InBi2Se4 (Pbam)

This crystal was derived from InBi2S4 (Pbam) by replacing S by Se.

How was it computed?
Structure relaxed by PBEsol in the program VASP. Also run on that structure: the hybrid HSE06 (VASP). Relaxed separately: the machine-learned potential MACE-MPA-0.

Computing times, on virtual CPUs of a shared Intel Xeon server
Method | k-points | One run
PBEsol (VASP) | 5×3×9 | 4.4 min on 2 CPUs
OFR2 (VASP) | 5×3×9 | 4.9 min on 2 CPUs
HSE06 (VASP) | 6×4×10 | 3.5 h on 16 CPUs
MACE-MPA-0 | n/a | under 1 s on 1 CPU
One run is the wall time to compute the 14-atom cell from scratch, at fixed geometry with those k-points, plus any analysis of its bands, orbitals and charges, which differs between methods. HSE06 (VASP) takes its exact exchange from every second k-point along each axis.

HSE06 tends to make a metal's bands too wide and its moments too large, so a GGA is often nearer to measurement. The density of states is a broadened average over interpolated bands, and can be 20% or more from the value at the Fermi level itself.

Where are the atoms?
{"space_group": "Pbam (No. 55)", "abc_angstrom": [7.237, 11.53, 4.444], "angles": [90, 90, 90], "sites": [["Se", "4g", 0.235, 0.0537, 0], ["Se", "4h", 0.3606, 0.2852, 0.5], ["In", "2b", 0, 0, 0.5], ["Bi", "4g", 0.0936, 0.3082, 0]]}

What does the calculation predict?
Formation energy (eV/atom): PBEsol gives −0.329, MACE-MPA-0 gives −0.372
Volume per atom (Å³): PBEsol gives 26.49, MACE-MPA-0 gives 29.21
Bulk modulus (GPa): MACE-MPA-0 gives 19
Density of states within 0.4 eV of E_F (states/eV per atom): PBEsol gives 0.31, HSE06 gives 0.26

It has no band gap in PBEsol, and the states at the Fermi level are mainly Bi p and Se p. It has none in HSE06 either. r2SCAN in the program VASP has no result, as its relaxation didn't settle in 14 steps.

What is known of its stability?
At 0 K, MACE-MPA-0 finds no imaginary vibration in a supercell of 28 atoms.